Relaxed structures: In2S3

In In2S3, every In atom was replaced by Al or Ga. Each began in the structure of In2S3, and the atoms and the lattice relaxed within its symmetry.

In2S3 (R-3c), relaxed in PBE (CP2K):
{"group": "R-3c", "cell": {"a": 6.686, "c": 17.871}, "sites": [["In", "12c", 0, 0, 0.1436], ["S", "18e", 0, 0.2966, 0.25]]}

Al2S3 (R-3c), relaxed in PBEsol (VASP):
{"group": "R-3c", "cell": {"a": 6.023, "c": 16.305}, "sites": [["Al", "12c", 0, 0, 0.1514], ["S", "18e", 0, 0.3059, 0.75]]}

Al2S3 (R-3c), relaxed in LDA (GPAW):
{"group": "R-3c", "cell": {"a": 5.986, "c": 16.194}, "sites": [["Al", "12c", 0, 0, 0.151], ["S", "18e", 0, 0.3057, 0.25]]}

Ga2S3 (R-3c), relaxed in LDA (GPAW):
{"group": "R-3c", "cell": {"a": 6.099, "c": 16.479}, "sites": [["Ga", "12c", 0, 0, 0.1463], ["S", "18e", 0, 0.3003, 0.75]]}

Ga2S3 (R-3c), held on the lattice of In2S3, relaxed in PBEsol (VASP):
{"group": "R-3c", "cell": {"a": 6.574, "c": 17.607}, "sites": [["Ga", "12c", 0, 0, 0.151], ["S", "18e", 0, 0.2972, 0.75]]}

Ga2S3 (R-3c), held on the lattice of In2S3, relaxed in LDA (GPAW):
{"group": "R-3c", "cell": {"a": 6.51, "c": 17.415}, "sites": [["Ga", "12c", 0, 0, 0.15], ["S", "18e", 0, 0.2974, 0.75]]}
